Monoclinic Ag7Cu3 from first principles

The starting structure is a calculated one from the Open Quantum Materials Database.

We optimised the atoms and lattice with plane-wave r2SCAN in our DFT code, keeping the symmetry. For comparison we relaxed it with the hybrid HSE06 (our DFT code), PBEsol (our DFT code) and the machine-learned potential MACE-MPA-0.

Computing times, on virtual CPUs of a shared AMD EPYC server
Method | k-points | One run
r2SCAN (our DFT code) | 12×12×3 | 1.7 min on 2 CPUs
r2SCAN (VASP) | 12×12×3 | not given
PBEsol (our DFT code) | 12×12×3 | 1.8 min on 1 CPU
TASK (VASP) | 12×12×3 | not given
r2SCAN+D3(BJ)-ATM (our DFT code) | 12×12×3 | 56 s on 2 CPUs
HSE06 (our DFT code) | 11×11×3 | 80 s on 16 CPUs
MACE-MPA-0 | n/a | under 1 s on 1 CPU
One run is the wall time to compute the 10-atom cell from scratch, at fixed geometry with those k-points, plus any analysis of its bands, orbitals and charges, which differs between methods.

HSE06 tends to make a metal's bands too wide and its moments too large, so a GGA is often nearer to measurement. The density of states is a broadened average over interpolated bands, and can be 20% or more from the value at the Fermi level itself.

data_Ag7Cu3
_symmetry_space_group_name_H-M 'C2/m'
_symmetry_Int_Tables_number 12
_cell_length_a 9.587
_cell_length_b 2.883
_cell_length_c 11.357
_cell_angle_alpha 90
_cell_angle_beta 97.56
_cell_angle_gamma 90
loop_
_atom_site_label
_atom_site_fract_x
_atom_site_fract_y
_atom_site_fract_z
Cu1 0 0 0
Cu2 0.321 0 0.0756
Ag1 0 0.5 0.5
Ag2 0.0823 0 0.7239
Ag3 0.2099 0 0.391
Ag4 0.6292 0 0.1732

Property | Method and value
Formation energy (eV/atom) | r2SCAN gives 0.058, HSE06 gives 0.039, PBEsol gives 0.050, MACE-MPA-0 gives 0.048
Volume per atom (Å³) | r2SCAN gives 15.56, HSE06 gives 16.06, PBEsol gives 15.09, MACE-MPA-0 gives 16.28
Bulk modulus (GPa) | PBEsol gives 129, MACE-MPA-0 gives 91
Density of states at E_F (states/eV per atom) | r2SCAN gives 0.26, HSE06 gives 0.23, PBEsol gives 0.26
Highest phonon at Γ (cm⁻¹) | PBEsol gives 224, MACE-MPA-0 gives 201

It has no band gap in r2SCAN. It has none in HSE06 either.

At 0 K, PBEsol finds no imaginary vibration at the zone centre. In r2SCAN it is unstable against its elements.